Relaxed structures: Sr3CaFe4O12

One point defect at a time was put into Sr3CaFe4O12: O vacancy (site 5 of 5); Sr vacancy (site 1 of 3); Sr vacancy (site 3 of 3). The perfect cell has 40 atoms. Its lattice was held, and the atoms relaxed.

Sr3CaFe4O12 (Amm2), spin-polarized, relaxed in r2SCAN:
{"group": "Amm2", "cell": {"a": 7.602, "b": 7.618, "c": 7.635}, "sites": [["Ca", "2b", 0.5, 0, 0.9944], ["Fe", "8f", 0.2518, 0.2499, 0.7475], ["O", "4c", 0.2408, 0, 0.749], ["O", "4c", 0.2663, 0, 0.2428], ["O", "4d", 0, 0.2388, 0.248], ["O", "4e", 0.5, 0.2351, 0.7512], ["O", "8f", 0.2532, 0.2494, 0.9977], ["Sr", "2a", 0, 0, 0.4983], ["Sr", "2a", 0, 0, 0.9977], ["Sr", "2b", 0.5, 0, 0.4973]]}

A neutral O vacancy (site 5 of 5) in Sr3CaFe4O12 (Amm2), 40-atom cell, spin-polarized, relaxed in r2SCAN:
39
Lattice="0 7.6184 0 0 0 -7.6349 -7.6023 3.8092 3.8175" pbc="T T T"
Fe -1.951 1.897 -5.773
O -1.923 7.608 -5.801
O -0.006 1.897 -5.658
O -1.965 3.803 -5.686
Fe -1.901 5.712 -5.732
Sr -0.096 0.052 -3.837
O -2.144 1.897 -3.837
Sr -0.083 3.744 -3.837
Ca -3.754 3.924 -3.837
O -5.716 5.587 -3.837
O -1.923 5.736 -3.837
Sr -3.831 7.599 -3.837
O -5.443 9.76 -3.837
O -0.006 1.897 -2.015
O -1.965 3.803 -1.987
Fe -5.674 9.529 -1.971
Fe -1.951 1.897 -1.9
Fe -5.703 5.708 -1.891
O -3.813 5.719 -1.949
Fe -1.901 5.712 -1.941
O -1.923 7.608 -1.872
O -5.725 7.684 -1.943
O -7.535 9.516 -1.844
O -5.69 3.734 -1.686
O -3.88 9.427 -1.571
O -1.763 1.942 -0.019
Sr -0.001 3.778 -0.019
Sr -3.737 3.867 -0.019
O -1.852 5.687 -0.019
O -5.62 5.856 -0.019
Ca -3.682 7.514 -0.019
O -3.88 9.427 1.533
O -5.69 3.734 1.647
O -7.535 9.516 1.806
Fe -5.703 5.708 1.853
O -3.813 5.719 1.911
O -5.725 7.684 1.905
Fe -5.674 9.529 1.933
Sr -7.585 3.813 3.798

A neutral O vacancy (site 5 of 5) in Sr3CaFe4O12 (Amm2), 40-atom cell, spin-polarized, relaxed in PBEsol:
39
Lattice="0 7.5258 0 0 0 -7.5485 -7.5131 3.7629 3.7742" pbc="T T T"
Fe -1.928 1.875 -5.701
Fe -1.87 5.644 -5.674
O -1.9 7.522 -5.721
O -0.025 1.876 -5.614
O -1.937 3.757 -5.636
Sr -0.089 0.06 -3.793
O -2.099 1.89 -3.793
Sr -0.083 3.695 -3.793
Ca -3.681 3.899 -3.793
O -5.637 5.563 -3.793
O -1.898 5.653 -3.793
Sr -3.759 7.486 -3.793
O -5.445 9.555 -3.793
O -0.026 1.876 -1.973
O -1.937 3.757 -1.95
Fe -5.61 9.409 -1.995
Fe -1.928 1.875 -1.885
Fe -5.634 5.64 -1.878
Fe -1.87 5.644 -1.912
O -3.752 5.653 -1.916
O -1.9 7.522 -1.866
O -5.651 7.571 -1.889
O -7.447 9.403 -1.821
O -5.618 3.711 -1.75
O -3.828 9.328 -1.615
Sr -0.002 0.028 -0.019
O -1.784 1.904 -0.019
Sr -0.016 3.719 -0.019
Sr -3.696 3.824 -0.019
O -1.822 5.632 -0.019
O -5.574 5.737 -0.019
Ca -3.64 7.417 -0.019
O -3.828 9.329 1.577
O -5.618 3.711 1.712
Fe -5.634 5.64 1.841
O -7.447 9.403 1.784
O -3.752 5.652 1.878
O -5.651 7.571 1.851
Fe -5.61 9.409 1.957

A neutral Sr vacancy (site 1 of 3) in Sr3CaFe4O12 (Amm2), 40-atom cell, spin-polarized, relaxed in r2SCAN:
{"group": "Imm2", "cell": {"a": 7.618, "b": 15.205, "c": 7.635}, "sites": [["Ca", "4d", 0, 0.2476, 0.004], ["Fe", "8e", 0.2468, 0.1241, 0.7561], ["Fe", "8e", 0.2469, 0.1242, 0.2496], ["O", "4c", 0.2417, 0.5, 0.7577], ["O", "4c", 0.2472, 0.5, 0.2467], ["O", "4d", 0, 0.1276, 0.2561], ["O", "4d", 0, 0.1309, 0.7498], ["O", "4d", 0, 0.3718, 0.7541], ["O", "4d", 0, 0.3749, 0.2516], ["O", "8e", 0.2461, 0.2499, 0.2511], ["O", "8e", 0.2475, 0.3706, 0.5021], ["O", "8e", 0.248, 0.3732, 0.0024], ["Sr", "2a", 0, 0, 0.5023], ["Sr", "2b", 0, 0.5, 0.003], ["Sr", "2b", 0, 0.5, 0.5025], ["Sr", "4d", 0, 0.25, 0.5024]]}

A neutral Sr vacancy (site 1 of 3) in Sr3CaFe4O12 (Amm2), 40-atom cell, spin-polarized, relaxed in PBEsol:
{"group": "Imm2", "cell": {"a": 7.526, "b": 15.026, "c": 7.548}, "sites": [["Ca", "4d", 0, 0.2496, 0.0053], ["Fe", "8e", 0.2463, 0.1239, 0.7565], ["Fe", "8e", 0.2463, 0.1241, 0.2488], ["O", "4c", 0.2326, 0.5, 0.7561], ["O", "4c", 0.2419, 0, 0.7474], ["O", "4d", 0, 0.1217, 0.2546], ["O", "4d", 0, 0.1365, 0.7551], ["O", "4d", 0, 0.3659, 0.7591], ["O", "4d", 0, 0.3804, 0.2507], ["O", "8e", 0.2334, 0.2499, 0.2477], ["O", "8e", 0.245, 0.3709, 0.5023], ["O", "8e", 0.2496, 0.1265, 0.5023], ["Sr", "2a", 0, 0, 0.5009], ["Sr", "2b", 0, 0.5, 0.0038], ["Sr", "2b", 0, 0.5, 0.5019], ["Sr", "4d", 0, 0.2498, 0.502]]}

A neutral Sr vacancy (site 3 of 3) in Sr3CaFe4O12 (Amm2), 40-atom cell, spin-polarized, relaxed in r2SCAN:
{"group": "Imm2", "cell": {"a": 7.618, "b": 15.205, "c": 7.635}, "sites": [["Ca", "2a", 0, 0, 0.0055], ["Ca", "2b", 0, 0.5, 0.0067], ["Fe", "8e", 0.2466, 0.3777, 0.2563], ["Fe", "8e", 0.2466, 0.3776, 0.7493], ["O", "4c", 0.2346, 0, 0.2536], ["O", "4c", 0.2439, 0.5, 0.2451], ["O", "4d", 0, 0.1187, 0.7558], ["O", "4d", 0, 0.1275, 0.2518], ["O", "4d", 0, 0.3702, 0.2462], ["O", "4d", 0, 0.3785, 0.7606], ["O", "8e", 0.2428, 0.25, 0.7518], ["O", "8e", 0.243, 0.1258, 0.0022], ["O", "8e", 0.2483, 0.377, 0.0022], ["Sr", "2a", 0, 0, 0.5032], ["Sr", "4d", 0, 0.2501, 0.0022], ["Sr", "4d", 0, 0.2513, 0.502]]}

A neutral Sr vacancy (site 3 of 3) in Sr3CaFe4O12 (Amm2), 40-atom cell, spin-polarized, relaxed in PBEsol:
{"group": "Imm2", "cell": {"a": 7.526, "b": 15.026, "c": 7.548}, "sites": [["Ca", "2a", 0, 0, 0.0059], ["Ca", "2b", 0, 0.5, 0.0067], ["Fe", "8e", 0.246, 0.3779, 0.2566], ["Fe", "8e", 0.2462, 0.3777, 0.7486], ["O", "4c", 0.2273, 0, 0.2506], ["O", "4c", 0.2354, 0.5, 0.2448], ["O", "4d", 0, 0.1148, 0.759], ["O", "4d", 0, 0.1309, 0.2515], ["O", "4d", 0, 0.3669, 0.2467], ["O", "4d", 0, 0.3826, 0.7627], ["O", "8e", 0.2367, 0.2501, 0.7513], ["O", "8e", 0.2451, 0.126, 0.0023], ["O", "8e", 0.2496, 0.3772, 0.0024], ["Sr", "2a", 0, 0, 0.5039], ["Sr", "4d", 0, 0.25, 0.0015], ["Sr", "4d", 0, 0.2505, 0.5011]]}
